Computed properties of Zr2VCr (R-3m)

This crystal was built from Nb2VMo (Fm-3m) by replacing Nb by Zr, then replacing Mo by Cr.

The DFT code relaxed the cell in PBEsol, with the DFT code's soft PAW datasets, plane waves to 420 eV, Gaussian smearing of 0.1 eV. A copy was also relaxed with the hybrid HSE06, the machine-learned potential MACE-MPA-0 and r2SCAN.

Computing times, on virtual CPUs of a shared AMD EPYC server
Method | k-points | One run
PBEsol | 9×9×9 | 85 s on 1 CPU
r2SCAN | 9×9×9 | 92 s on 1 CPU
HSE06 | 7×7×7 | 74 s on 16 CPUs
HISS | 7×7×7 | 46 s on 16 CPUs
MACE-MPA-0 | n/a | under 1 s on 1 CPU
PBEsol+DMFT (w2dynamics) | 8×8×8 | not given
One run is the wall time to compute the 8-atom cell from scratch, at fixed geometry with those k-points, plus any analysis of its bands, orbitals and charges, which differs between methods. DMFT's k-points and times are for primitive cells, which can have fewer atoms, and one run covers its bands and all the iterations of its loop.

The relaxed crystal lies within 0.1 Å of the higher symmetry Fm-3m. In a test of crystals so near a higher symmetry, about one in twenty had stopped over 1 meV per atom short of its minimum. HSE06 tends to make a metal's bands too wide and its moments too large, so a GGA is often nearer to measurement. The density of states is a broadened average over interpolated bands, and can be 20% or more from the value at the Fermi level itself. Bulk Zr2VCr was computed with one antiparallel order, which can lower its symmetry. At its relaxed geometry under PBEsol, the parallel order ends about 15 meV per magnetic atom higher, and no other order was tried.

The crystal is trigonal (R-3m). Its primitive cell in extended XYZ format, in Å:
8
Lattice="-3.2421 0 -3.2421 0 -3.2421 -3.2421 -3.297 -3.297 6.5392" pbc="T T T"
V 0 0 0
V -3.27 -3.27 0.027
Zr -4.93 -4.93 1.687
Zr -4.908 -4.908 -1.576
Zr -1.631 -1.631 1.631
Zr -1.61 -1.61 -1.633
Cr -3.263 -3.263 3.263
Cr -3.276 -3.276 -3.208

At 0 K, PBEsol finds no imaginary vibration at the zone centre. In PBEsol it is unstable against its elements.

Property | PBEsol | HSE06 | MACE-MPA-0 | r2SCAN
Formation energy (eV/atom) | 0.230 | n/a | 0.215 | n/a
Spin moment per atom (μB) | 0.37 | 0.50 | n/a | 0.50
Volume per atom (Å³) | 17.26 | n/a | 17.98 | n/a
Bulk modulus (GPa) | 109 | n/a | 91 | n/a
Density of states within 0.4 eV of E_F (states/eV per atom) | 1.42 | 0.65 | n/a | 0.96
Shear modulus (GPa) | 36 | n/a | 30 | n/a

It has no band gap in PBEsol, and the states at the Fermi level are mainly Cr d, Zr d and V d. It has none in HSE06 or HISS either. Dynamical mean-field theory (PBEsol+DMFT in w2dynamics; U = 4.5 eV and J = 0.7 eV on Cr d; U = 4.9 eV and J = 0.64 eV on V d) describes the paramagnet at 600 K. Such results depend on U and J. The paramagnet is a bad metal, in which d electrons of V scatter too strongly to form quasiparticles, so it has no mass enhancement. It has unscreened d moments of up to 2.0 μB.